Y2ScIrGa3Ge2 (Amm2)

The starting structure is a calculated one from the Open Quantum Materials Database.

Structure relaxed by r2SCAN in a DFT program. Relaxed separately: the hybrid HSE06, PBEsol and the machine-learned potential PET-MAD-S 1.6.

Computing times, on virtual CPUs of a shared AMD EPYC server
Method | k-points | One run
r2SCAN | 8×6×6 | 2.4 min on 1 CPU
PBEsol | 8×6×6 | 80 s on 1 CPU
r2SCAN+SOC | 8×6×6 | 2.7 min on 2 CPUs
HSE06 | 8×6×6 | 2.6 min on 8 CPUs
PET-MAD-S 1.6 | n/a | under 1 s on 1 CPU
One run is the wall time to compute the 9-atom cell from scratch, at fixed geometry with those k-points, plus any analysis of its bands, orbitals and charges, which differs between methods.

HSE06 tends to make a metal's bands too wide and its moments too large, so a GGA is often nearer to measurement. The density of states is a broadened average over interpolated bands, and can be 20% or more from the value at the Fermi level itself.

The crystal is orthorhombic (Amm2). Its primitive cell in fractional coordinates:
a, b, c = 4.155, 6.838, 6.838 Å; α, β, γ = 119.14°, 90°, 90°
Sc 0 0.3859 0.3859
Ga 0.5 0.0212 0.0212
Ga 0.5 0.7886 0.555
Ga 0.5 0.555 0.7886
Ge 0.5 0.4525 0.1325
Ge 0.5 0.1325 0.4525
Y 0 0.2064 0.7938
Y 0 0.7938 0.2064
Ir 0 0.7782 0.7782

At 0 K, PBEsol finds no imaginary vibration at the zone centre.

Property | r2SCAN | HSE06 | PBEsol | PET-MAD-S 1.6
Formation energy (eV/atom) | −0.893 | −0.935 | −0.856 | −0.912
Volume per atom (Å³) | 18.86 | 18.82 | 18.40 | 18.84
Bulk modulus (GPa) | 103 | n/a | 106 | 90
Density of states within 0.4 eV of E_F (states/eV per atom) | 0.28 | 0.22 | 0.30 | n/a
Shear modulus (GPa) | 68 | n/a | 69 | 60
Debye temperature from elasticity (K) | 372 | n/a | 373 | 350

It has no band gap in r2SCAN. It has none in HSE06 either.